Crystal record: MoPt2Ge3 (Pmc21)

The starting structure is a calculated one from the Alexandria database (agm002152242).

The geometry is from r2SCAN (our DFT code, 500 eV cutoff) under symmetry constraints. Single-point runs followed with the hybrid HSE06 (our DFT code). Values from PBEsol (our DFT code) and the machine-learned potential PET-MAD-S 1.6 follow a separate relaxation.

Computing times, on virtual CPUs of a shared Intel Xeon server
Method | k-points | One run
r2SCAN (our DFT code) | 9×4×6 | 3.2 min on 2 CPUs
r2SCAN (VASP) | 9×4×6 | not given
PBEsol (our DFT code) | 9×4×6 | 1.9 min on 2 CPUs
HSE06 (our DFT code) | 9×4×6 | 3.1 min on 8 CPUs
PET-MAD-S 1.6 | n/a | under 1 s on 1 CPU
One run is the wall time to compute the 12-atom cell from scratch, at fixed geometry with those k-points, plus any analysis of its bands, orbitals and charges, which differs between methods.

HSE06 tends to make a metal's bands too wide and its moments too large, so a GGA is often nearer to measurement. The density of states is a broadened average over interpolated bands, and can be 20% or more from the value at the Fermi level itself.

data_MoPt2Ge3
_symmetry_space_group_name_H-M 'Pmc21'
_symmetry_Int_Tables_number 26
_cell_length_a 3.618
_cell_length_b 9.394
_cell_length_c 5.625
_cell_angle_alpha 90
_cell_angle_beta 90
_cell_angle_gamma 90
loop_
_atom_site_label
_atom_site_fract_x
_atom_site_fract_y
_atom_site_fract_z
Ge1 0 0.6212 0.3325
Ge2 0.5 0.0636 0.6768
Ge3 0.5 0.2759 0.1878
Mo1 0 0.1046 0.0008
Pt1 0 0.2106 0.4969
Pt2 0.5 0.5349 0.0011

Formation energy (eV/atom): r2SCAN gives −0.383, PBEsol gives −0.434, PET-MAD-S 1.6 gives −0.345
Volume per atom (Å³): r2SCAN gives 15.93, PBEsol gives 15.69, PET-MAD-S 1.6 gives 15.97
Bulk modulus (GPa): PBEsol gives 187, PET-MAD-S 1.6 gives 156
Density of states within 0.4 eV of E_F (states/eV per atom): r2SCAN gives 0.24, HSE06 gives 0.19, PBEsol gives 0.26
Shear modulus (GPa): PBEsol gives 85, PET-MAD-S 1.6 gives 77
Debye temperature from elasticity (K): PBEsol gives 348, PET-MAD-S 1.6 gives 331
Highest phonon at Γ (cm⁻¹): PBEsol gives 278, PET-MAD-S 1.6 gives 261

It has no band gap in r2SCAN, and the states at the Fermi level are mainly Mo d and Pt d. It has none in HSE06 either.

At 0 K, PBEsol finds no imaginary vibration at the zone centre.